Relaxed structures: CoNiV2P4

In CoNiV2P4, every P atom was replaced by As or Sb. Each began in the structure of CoNiV2P4, and the atoms and the lattice relaxed within its symmetry.

CoNiV2P4 (P-3m1), relaxed in PBEsol (VASP):
{"group": "P-3m1", "cell": {"a": 3.25, "c": 10.882}, "sites": [["Co", "1a", 0, 0, 0], ["Ni", "1b", 0, 0, 0.5], ["P", "2d", "1/3", "2/3", 0.1114], ["P", "2d", "1/3", "2/3", 0.3825], ["V", "2c", 0, 0, 0.2497]]}

CoNiV2As4 (P-3m1), relaxed in PBEsol (VASP):
{"group": "P-3m1", "cell": {"a": 3.414, "c": 11.292}, "sites": [["As", "2d", "1/3", "2/3", 0.1116], ["As", "2d", "1/3", "2/3", 0.3828], ["Co", "1a", 0, 0, 0], ["Ni", "1b", 0, 0, 0.5], ["V", "2c", 0, 0, 0.2495]]}

CoNiV2Sb4 (P-3m1), relaxed in PBEsol (VASP):
{"group": "P-3m1", "cell": {"a": 3.723, "c": 11.849}, "sites": [["Co", "1a", 0, 0, 0], ["Ni", "1b", 0, 0, 0.5], ["Sb", "2d", "1/3", "2/3", 0.1092], ["Sb", "2d", "1/3", "2/3", 0.3859], ["V", "2c", 0, 0, 0.2494]]}

CoNiV2As4 (P-3m1), held on the lattice of CoNiV2P4, relaxed in r2SCAN (VASP):
{"group": "P-3m1", "cell": {"a": 3.275, "c": 10.94}, "sites": [["As", "2d", "1/3", "2/3", 0.1128], ["As", "2d", "1/3", "2/3", 0.3835], ["Co", "1a", 0, 0, 0], ["Ni", "1b", 0, 0, 0.5], ["V", "2c", 0, 0, 0.25]]}

CoNiV2As4 (P-3m1), held on the lattice of CoNiV2P4, relaxed in PBEsol (VASP):
{"group": "P-3m1", "cell": {"a": 3.25, "c": 10.882}, "sites": [["As", "2d", "1/3", "2/3", 0.113], ["As", "2d", "1/3", "2/3", 0.3836], ["Co", "1a", 0, 0, 0], ["Ni", "1b", 0, 0, 0.5], ["V", "2c", 0, 0, 0.2499]]}
